Crystal record: LiS8 (C2/m)

LiS8 was built from LiO8 (C2/m) by replacing O by S.

Our DFT code relaxed the cell in rVV10, with our DFT code's soft PAW datasets, plane waves to 420 eV, Gaussian smearing of 0.1 eV. A copy was also relaxed with the hybrid HSE06+D3(BJ) (our DFT code), r2SCAN+D3(BJ) (our DFT code) and BEEF-vdW (VASP).

Computing times, on virtual CPUs of a shared AMD EPYC server
Method | k-points | One run
rVV10 (our DFT code) | 5×5×6 | 22 s on 1 CPU
BEEF-vdW (VASP) | 5×5×6 | not given
r2SCAN+D3(BJ) (our DFT code) | 5×5×6 | 24 s on 1 CPU
HSE06+D3(BJ) (our DFT code) | 5×5×6 | 54 s on 2 CPUs
One run is the wall time to compute the 9-atom cell from scratch, at fixed geometry with those k-points, plus any analysis of its bands, orbitals and charges, which differs between methods.

The formation energy's elemental references include the S8 molecule. HSE06+D3(BJ) (our DFT code): In tests on layered crystals, this functional made a layer's own lattice about 1% too small, and put the layers about 3% too close. HSE06+D3(BJ) tends to make a metal's bands too wide and its moments too large, so a GGA is often nearer to measurement. BEEF-vdW is a GGA with nonlocal correlation for dispersion forces, fitted with surface chemistry in mind. The density of states is a broadened average over interpolated bands, and can be 20% or more from the value at the Fermi level itself. The geometry comes from the rVV10 functional, which tends to make lattice constants too large, by up to about 3%.

The crystal is monoclinic, C2/m (No. 12), with a = 10.355 Å, b = 7.758 Å, c = 5.235 Å, β = 113.5°. Its sites are Li 2a (0, 0, 0); S 4i (0.2631, 0, 0.302), 4i (0.6626, 0, 0.298), 8j (0.0444, 0.237, 0.701).

Property | Method and value
Formation energy (eV/atom) | rVV10 gives −0.291, HSE06+D3(BJ) gives −0.189, r2SCAN+D3(BJ) gives −0.233, BEEF-vdW gives −0.167
Volume per atom (Å³) | rVV10 gives 21.43, HSE06+D3(BJ) gives 19.51, r2SCAN+D3(BJ) gives 20.64, BEEF-vdW gives 22.61
Density of states at E_F (states/eV per atom) | rVV10 gives 0.28, HSE06+D3(BJ) gives 0.21, r2SCAN+D3(BJ) gives 0.27, BEEF-vdW gives 0.32
Highest phonon at Γ (cm⁻¹) | rVV10 gives 665, HSE06+D3(BJ) gives 741, r2SCAN+D3(BJ) gives 715

It has no band gap in rVV10, and the states at the Fermi level are mainly S p. It has none in HSE06+D3(BJ) either.

At 0 K, rVV10 finds a vibration that is very soft or unstable.